Relaxed structures: NbSSe

Biaxial strain was applied to NbSSe in the (0001) plane. Positive strain is tensile. Indices refer to the conventional cell of the ordered crystal (P-6m2). The atoms and the rest of the lattice relaxed, so that the only stress is the imposed one.

NbSSe (P-6m2), relaxed in PBE+D3(BJ) (GPAW):
{"group": "P-6m2", "cell": {"a": 3.358, "c": 23.744}, "sites": [["Nb", "1c", "1/3", "2/3", 0], ["Nb", "1f", "2/3", "1/3", 0.5], ["Nb", "2h", "1/3", "2/3", 0.2478], ["S", "2g", 0, 0, 0.1834], ["S", "2g", 0, 0, 0.313], ["Se", "2h", "1/3", "2/3", 0.4282], ["Se", "2i", "2/3", "1/3", 0.0717]]}

NbSSe (P-6m2), -1.5% biaxial strain in the (0001) plane, relaxed in PBE+D3(BJ) (GPAW):
{"group": "P-6m2", "cell": {"a": 3.308, "c": 23.895}, "sites": [["Nb", "1c", "1/3", "2/3", 0], ["Nb", "1f", "2/3", "1/3", 0.5], ["Nb", "2h", "1/3", "2/3", 0.2477], ["S", "2g", 0, 0, 0.1829], ["S", "2g", 0, 0, 0.3132], ["Se", "2h", "1/3", "2/3", 0.4278], ["Se", "2i", "2/3", "1/3", 0.0721]]}

NbSSe (P-6m2), -0.75% biaxial strain in the (0001) plane, relaxed in PBE+D3(BJ) (GPAW):
{"group": "P-6m2", "cell": {"a": 3.333, "c": 23.818}, "sites": [["Nb", "1c", "1/3", "2/3", 0], ["Nb", "1f", "2/3", "1/3", 0.5], ["Nb", "2h", "1/3", "2/3", 0.2478], ["S", "2g", 0, 0, 0.1831], ["S", "2g", 0, 0, 0.3131], ["Se", "2h", "1/3", "2/3", 0.428], ["Se", "2i", "2/3", "1/3", 0.0719]]}

NbSSe (P-6m2), +0.75% biaxial strain in the (0001) plane, relaxed in PBE+D3(BJ) (GPAW):
{"group": "P-6m2", "cell": {"a": 3.383, "c": 23.667}, "sites": [["Nb", "1c", "1/3", "2/3", 0], ["Nb", "1f", "2/3", "1/3", 0.5], ["Nb", "2h", "1/3", "2/3", 0.2478], ["S", "2g", 0, 0, 0.1836], ["S", "2g", 0, 0, 0.3128], ["Se", "2h", "1/3", "2/3", 0.4284], ["Se", "2i", "2/3", "1/3", 0.0715]]}

NbSSe (P-6m2), +1.5% biaxial strain in the (0001) plane, relaxed in PBE+D3(BJ) (GPAW):
{"group": "P-6m2", "cell": {"a": 3.408, "c": 23.594}, "sites": [["Nb", "1c", "1/3", "2/3", 0], ["Nb", "1f", "2/3", "1/3", 0.5], ["Nb", "2h", "1/3", "2/3", 0.2478], ["S", "2g", 0, 0, 0.1838], ["S", "2g", 0, 0, 0.3126], ["Se", "2h", "1/3", "2/3", 0.4286], ["Se", "2i", "2/3", "1/3", 0.0713]]}

NbSSe (P-6m2), +1.5% biaxial strain in the (0001) plane, other dimensions held, relaxed in PBE+D3(BJ) (GPAW):
{"group": "P-6m2", "cell": {"a": 3.408, "c": 23.743}, "sites": [["Nb", "1c", "1/3", "2/3", 0], ["Nb", "1f", "2/3", "1/3", 0.5], ["Nb", "2h", "1/3", "2/3", 0.2478], ["S", "2g", 0, 0, 0.1841], ["S", "2g", 0, 0, 0.3123], ["Se", "2h", "1/3", "2/3", 0.4289], ["Se", "2i", "2/3", "1/3", 0.071]]}
